Relaxed structures: Ir3InAl2

In Ir3InAl2, one In atom in 4 was replaced by Si, Ga or Ag. All runs used one cell of 24 atoms, in which the atoms and the lattice relaxed.

Ir3InAl2 (P4/mmm), relaxed in PBEsol+D3(BJ)-ATM (our DFT code):
{"group": "P4/mmm", "cell": {"a": 2.956, "c": 9.706}, "sites": [["Al", "2h", 0.5, 0.5, 0.1573], ["In", "1d", 0.5, 0.5, 0.5], ["Ir", "1a", 0, 0, 0], ["Ir", "2g", 0, 0, 0.3055]]}

Ir3InAl2 (P4/mmm), relaxed in HSE06 (our DFT code):
{"group": "P4/mmm", "cell": {"a": 2.985, "c": 9.722}, "sites": [["Al", "2h", 0.5, 0.5, 0.157], ["In", "1d", 0.5, 0.5, 0.5], ["Ir", "1a", 0, 0, 0], ["Ir", "2g", 0, 0, 0.3034]]}

Si substituting for In in Ir3InAl2 (P4/mmm), 1 in 4, relaxed in r2SCAN (our DFT code):
{"group": "I4/mmm", "cell": {"a": 5.936, "c": 19.414}, "sites": [["Al", "4e", 0, 0, 0.1733], ["Al", "4e", 0, 0, 0.3315], ["Al", "8g", 0, 0.5, 0.1705], ["In", "2b", 0, 0, 0.5], ["In", "4c", 0, 0.5, 0], ["Ir", "8f", 0.25, 0.25, 0.25], ["Ir", "16m", 0.2422, 0.2422, 0.0938], ["Si", "2a", 0, 0, 0]]}

Si substituting for In in Ir3InAl2 (P4/mmm), 1 in 4, relaxed in PBEsol (VASP):
{"group": "I4/mmm", "cell": {"a": 5.922, "c": 19.416}, "sites": [["Al", "4e", 0, 0, 0.173], ["Al", "4e", 0, 0, 0.3315], ["Al", "8g", 0, 0.5, 0.1704], ["In", "2b", 0, 0, 0.5], ["In", "4c", 0, 0.5, 0], ["Ir", "8f", 0.25, 0.25, 0.25], ["Ir", "16m", 0.2424, 0.2424, 0.0935], ["Si", "2a", 0, 0, 0]]}

Si substituting for In in Ir3InAl2 (P4/mmm), 1 in 4, relaxed in PBEsol+D3(BJ)-ATM (our DFT code):
{"group": "I4/mmm", "cell": {"a": 5.878, "c": 19.258}, "sites": [["Al", "4e", 0, 0, 0.173], ["Al", "4e", 0, 0, 0.3316], ["Al", "8g", 0, 0.5, 0.1704], ["In", "2b", 0, 0, 0.5], ["In", "4c", 0, 0.5, 0], ["Ir", "8f", 0.25, 0.25, 0.25], ["Ir", "16m", 0.2424, 0.2424, 0.0933], ["Si", "2a", 0, 0, 0]]}

Si substituting for In in Ir3InAl2 (P4/mmm), 1 in 4, relaxed in r2SCAN+SOC (our DFT code):
{"group": "I4/mmm", "cell": {"a": 5.929, "c": 19.465}, "sites": [["Al", "4e", 0, 0, 0.1733], ["Al", "4e", 0, 0, 0.3314], ["Al", "8g", 0, 0.5, 0.1706], ["In", "2b", 0, 0, 0.5], ["In", "4c", 0, 0.5, 0], ["Ir", "8f", 0.25, 0.25, 0.25], ["Ir", "16m", 0.2422, 0.2422, 0.0939], ["Si", "2a", 0, 0, 0]]}

Si substituting for In in Ir3InAl2 (P4/mmm), 1 in 4, relaxed in HSE06 (our DFT code):
{"group": "I4/mmm", "cell": {"a": 5.926, "c": 19.319}, "sites": [["Al", "4e", 0, 0, 0.1733], ["Al", "4e", 0, 0, 0.3315], ["Al", "8g", 0, 0.5, 0.1705], ["In", "2b", 0, 0, 0.5], ["In", "4c", 0, 0.5, 0], ["Ir", "8f", 0.25, 0.25, 0.25], ["Ir", "16m", 0.2421, 0.2421, 0.0943], ["Si", "2a", 0, 0, 0]]}

Ga substituting for In in Ir3InAl2 (P4/mmm), 1 in 4, relaxed in r2SCAN (our DFT code):
{"group": "I4/mmm", "cell": {"a": 5.958, "c": 19.38}, "sites": [["Al", "4e", 0, 0, 0.1719], ["Al", "4e", 0, 0, 0.3305], ["Al", "8g", 0, 0.5, 0.1707], ["Ga", "2a", 0, 0, 0], ["In", "2b", 0, 0, 0.5], ["In", "4c", 0, 0.5, 0], ["Ir", "8f", 0.25, 0.25, 0.25], ["Ir", "16m", 0.2462, 0.2462, 0.0956]]}

Ga substituting for In in Ir3InAl2 (P4/mmm), 1 in 4, relaxed in PBEsol (VASP):
{"group": "I4/mmm", "cell": {"a": 5.941, "c": 19.394}, "sites": [["Al", "4e", 0, 0, 0.1718], ["Al", "4e", 0, 0, 0.3306], ["Al", "8g", 0, 0.5, 0.1706], ["Ga", "2a", 0, 0, 0], ["In", "2b", 0, 0, 0.5], ["In", "4c", 0, 0.5, 0], ["Ir", "8f", 0.25, 0.25, 0.25], ["Ir", "16m", 0.2462, 0.2462, 0.0952]]}

Ga substituting for In in Ir3InAl2 (P4/mmm), 1 in 4, relaxed in PBEsol+D3(BJ)-ATM (our DFT code):
{"group": "I4/mmm", "cell": {"a": 5.899, "c": 19.216}, "sites": [["Al", "4e", 0, 0, 0.1718], ["Al", "4e", 0, 0, 0.3306], ["Al", "8g", 0, 0.5, 0.1706], ["Ga", "2a", 0, 0, 0], ["In", "2b", 0, 0, 0.5], ["In", "4c", 0, 0.5, 0], ["Ir", "8f", 0.25, 0.25, 0.25], ["Ir", "16m", 0.2462, 0.2462, 0.095]]}

Ga substituting for In in Ir3InAl2 (P4/mmm), 1 in 4, relaxed in r2SCAN+SOC (our DFT code):
{"group": "I4/mmm", "cell": {"a": 5.953, "c": 19.407}, "sites": [["Al", "4e", 0, 0, 0.172], ["Al", "4e", 0, 0, 0.3304], ["Al", "8g", 0, 0.5, 0.1708], ["Ga", "2a", 0, 0, 0], ["In", "2b", 0, 0, 0.5], ["In", "4c", 0, 0.5, 0], ["Ir", "8f", 0.25, 0.25, 0.25], ["Ir", "16m", 0.2461, 0.2461, 0.0956]]}

Ga substituting for In in Ir3InAl2 (P4/mmm), 1 in 4, relaxed in HSE06 (our DFT code):
{"group": "I4/mmm", "cell": {"a": 5.958, "c": 19.221}, "sites": [["Al", "4e", 0, 0, 0.1718], ["Al", "4e", 0, 0, 0.3304], ["Al", "8g", 0, 0.5, 0.1707], ["Ga", "2a", 0, 0, 0], ["In", "2b", 0, 0, 0.5], ["In", "4c", 0, 0.5, 0], ["Ir", "8f", 0.25, 0.25, 0.25], ["Ir", "16m", 0.2463, 0.2463, 0.096]]}

Ag substituting for In in Ir3InAl2 (P4/mmm), 1 in 4, relaxed in r2SCAN (our DFT code):
{"group": "I4/mmm", "cell": {"a": 5.985, "c": 19.369}, "sites": [["Ag", "2a", 0, 0, 0], ["Al", "4e", 0, 0, 0.1706], ["Al", "4e", 0, 0, 0.3294], ["Al", "8g", 0, 0.5, 0.1713], ["In", "2b", 0, 0, 0.5], ["In", "4c", 0, 0.5, 0], ["Ir", "8f", 0.25, 0.25, 0.25], ["Ir", "16m", 0.2498, 0.2498, 0.0982]]}

Ag substituting for In in Ir3InAl2 (P4/mmm), 1 in 4, relaxed in PBEsol (VASP):
{"group": "I4/mmm", "cell": {"a": 5.97, "c": 19.343}, "sites": [["Ag", "2a", 0, 0, 0], ["Al", "4e", 0, 0, 0.1706], ["Al", "4e", 0, 0, 0.3296], ["Al", "8g", 0, 0.5, 0.1711], ["In", "2b", 0, 0, 0.5], ["In", "4c", 0, 0.5, 0], ["Ir", "8f", 0.25, 0.25, 0.25], ["Ir", "16m", 0.2494, 0.2494, 0.0977]]}

Ag substituting for In in Ir3InAl2 (P4/mmm), 1 in 4, relaxed in PBEsol+D3(BJ)-ATM (our DFT code):
{"group": "I4/mmm", "cell": {"a": 5.925, "c": 19.177}, "sites": [["Ag", "2a", 0, 0, 0], ["Al", "4e", 0, 0, 0.1707], ["Al", "4e", 0, 0, 0.3297], ["Al", "8g", 0, 0.5, 0.1711], ["In", "2b", 0, 0, 0.5], ["In", "4c", 0, 0.5, 0], ["Ir", "8f", 0.25, 0.25, 0.25], ["Ir", "16m", 0.2494, 0.2494, 0.0974]]}

Ag substituting for In in Ir3InAl2 (P4/mmm), 1 in 4, relaxed in r2SCAN+SOC (our DFT code):
{"group": "I4/mmm", "cell": {"a": 5.979, "c": 19.407}, "sites": [["Ag", "2a", 0, 0, 0], ["Al", "4e", 0, 0, 0.1709], ["Al", "4e", 0, 0, 0.3292], ["Al", "8g", 0, 0.5, 0.1714], ["In", "2b", 0, 0, 0.5], ["In", "4c", 0, 0.5, 0], ["Ir", "8f", 0.25, 0.25, 0.25], ["Ir", "16m", 0.2497, 0.2497, 0.0983]]}

Ag substituting for In in Ir3InAl2 (P4/mmm), 1 in 4, relaxed in HSE06 (our DFT code):
{"group": "I4/mmm", "cell": {"a": 5.977, "c": 19.281}, "sites": [["Ag", "2a", 0, 0, 0], ["Al", "4e", 0, 0, 0.1702], ["Al", "4e", 0, 0, 0.3294], ["Al", "8g", 0, 0.5, 0.1712], ["In", "2b", 0, 0, 0.5], ["In", "4c", 0, 0.5, 0], ["Ir", "8f", 0.25, 0.25, 0.25], ["Ir", "16m", 0.2497, 0.2497, 0.4014]]}
